Relaxed structures: RuNiAl2

In RuNiAl2, every Ni atom was replaced by Co or Cu. Each began in the structure of RuNiAl2, and the atoms and the lattice relaxed within its symmetry.

RuNiAl2 (P4mm), relaxed in PBEsol (VASP):
{"group": "P4mm", "cell": {"a": 2.97, "c": 17.056}, "sites": [["Al", "1a", 0, 0, 0.1617], ["Al", "1a", 0, 0, 0.3321], ["Al", "1a", 0, 0, 0.5029], ["Al", "1a", 0, 0, 0.669], ["Al", "1a", 0, 0, 0.8358], ["Al", "1a", 0, 0, 0.9986], ["Ni", "1b", 0.5, 0.5, 0.0763], ["Ni", "1b", 0.5, 0.5, 0.5866], ["Ni", "1b", 0.5, 0.5, 0.9203], ["Ru", "1b", 0.5, 0.5, 0.2432], ["Ru", "1b", 0.5, 0.5, 0.4208], ["Ru", "1b", 0.5, 0.5, 0.7529]]}

RuCoAl2 (P4mm), relaxed in revTPSS (VASP):
{"group": "P4mm", "cell": {"a": 2.913, "c": 17.428}, "sites": [["Al", "1a", 0, 0, 0.1588], ["Al", "1a", 0, 0, 0.332], ["Al", "1a", 0, 0, 0.5058], ["Al", "1a", 0, 0, 0.6668], ["Al", "1a", 0, 0, 0.8381], ["Al", "1a", 0, 0, 0.9984], ["Co", "1b", 0.5, 0.5, 0.0772], ["Co", "1b", 0.5, 0.5, 0.5862], ["Co", "1b", 0.5, 0.5, 0.9198], ["Ru", "1b", 0.5, 0.5, 0.244], ["Ru", "1b", 0.5, 0.5, 0.42], ["Ru", "1b", 0.5, 0.5, 0.7528]]}

RuCuAl2 (P4mm), relaxed in PBEsol (VASP):
{"group": "P4mm", "cell": {"a": 3.024, "c": 17.201}, "sites": [["Al", "1a", 0, 0, 0.1703], ["Al", "1a", 0, 0, 0.3339], ["Al", "1a", 0, 0, 0.4972], ["Al", "1a", 0, 0, 0.6693], ["Al", "1a", 0, 0, 0.8298], ["Al", "1a", 0, 0, 0.9994], ["Cu", "1b", 0.5, 0.5, 0.0826], ["Cu", "1b", 0.5, 0.5, 0.5841], ["Cu", "1b", 0.5, 0.5, 0.9158], ["Ru", "1b", 0.5, 0.5, 0.247], ["Ru", "1b", 0.5, 0.5, 0.4215], ["Ru", "1b", 0.5, 0.5, 0.7489]]}

RuCuAl2 (P4mm), relaxed in revTPSS (VASP):
{"group": "P4mm", "cell": {"a": 3.024, "c": 17.188}, "sites": [["Al", "1a", 0, 0, 0.1699], ["Al", "1a", 0, 0, 0.3338], ["Al", "1a", 0, 0, 0.4974], ["Al", "1a", 0, 0, 0.6692], ["Al", "1a", 0, 0, 0.8302], ["Al", "1a", 0, 0, 0.9994], ["Cu", "1b", 0.5, 0.5, 0.0826], ["Cu", "1b", 0.5, 0.5, 0.5842], ["Cu", "1b", 0.5, 0.5, 0.9159], ["Ru", "1b", 0.5, 0.5, 0.2469], ["Ru", "1b", 0.5, 0.5, 0.4215], ["Ru", "1b", 0.5, 0.5, 0.749]]}
